Crystal record: Rh5Sn (R32)

Rh5Sn was built from Pd5Sn (R32) by replacing Pd by Rh.

The geometry is from r2SCAN (our DFT code, 500 eV cutoff) under symmetry constraints. Values from PBEsol (our DFT code) follow a separate relaxation.

Computing times, on virtual CPUs of a shared AMD EPYC server
Method | k-points | One run
r2SCAN (our DFT code) | 10×10×10 | 86 s on 1 CPU
PBEsol (our DFT code) | 10×10×10 | 66 s on 1 CPU
rSCAN (VASP) | 10×10×10 | not given
HSE06 (our DFT code) | 8×8×8 | 81 s on 6 CPUs
One run is the wall time to compute the 6-atom cell from scratch, at fixed geometry with those k-points, plus any analysis of its bands, orbitals and charges, which differs between methods.

The plasma energy is the unscreened one, from the bands' slopes on the Fermi surface, which was sampled on a fine grid of its own, and not on the k-mesh. It is not the plasmon's energy, which is shifted by transitions between bands. Among metals that have been measured, Drude fits to optical data mostly come within 10% of such values for simple and noble metals. They are up to about 40% lower for transition metals and their compounds, and lower still for strongly correlated ones. The mean over directions is a root mean square. The resistivity is only the part that phonons cause in a perfect, ordered crystal, by the Boltzmann equation with harmonic phonons and no thermal expansion. In tests, half of 74 compounds measured 1.1 to 2 times r2SCAN's value, or 1.2 to 2.1 times PBEsol's, in part from their defects. A quarter measured more, carbides often several times as much, and a few about a third less than was computed. With a mean free path under about 3 nm a real metal's resistivity begins to saturate. That is left out, and may be why PBEsol puts titanium's and vanadium's about 25% high. Vanadium's is 60% high in r2SCAN, which makes its coupling too strong. The mean over directions is the inverse of the mean conductivity, and is near a polycrystal's value.

Formation energy (eV/atom): r2SCAN gives −0.106, PBEsol gives −0.113
Volume per atom (Å³): r2SCAN gives 14.67, PBEsol gives 14.45
Resistivity from phonons at 300 K (mean over directions), in μΩ cm: r2SCAN gives 73.12, PBEsol gives 57.91
Drude plasma energy (mean over directions), in eV: r2SCAN gives 3.18, PBEsol gives 3.18

It has no band gap in r2SCAN, and the states at the Fermi level are mainly Rh d. It has none in HSE06 either.

At 0 K, r2SCAN finds no imaginary vibration in a supercell of 162 atoms.

The crystal is trigonal (R32). Its primitive cell in POSCAR format:
Rh5Sn
1.0
2.3901 1.3799 4.4472
-2.3901 1.3799 4.4472
0 -2.7599 4.4472
Rh Sn
5 1
Direct
0.1704 0.1704 0.1704
0.8296 0.8296 0.8296
0.6742 0.3258 0
0 0.6742 0.3258
0.3258 0 0.6742
0.5 0.5 0.5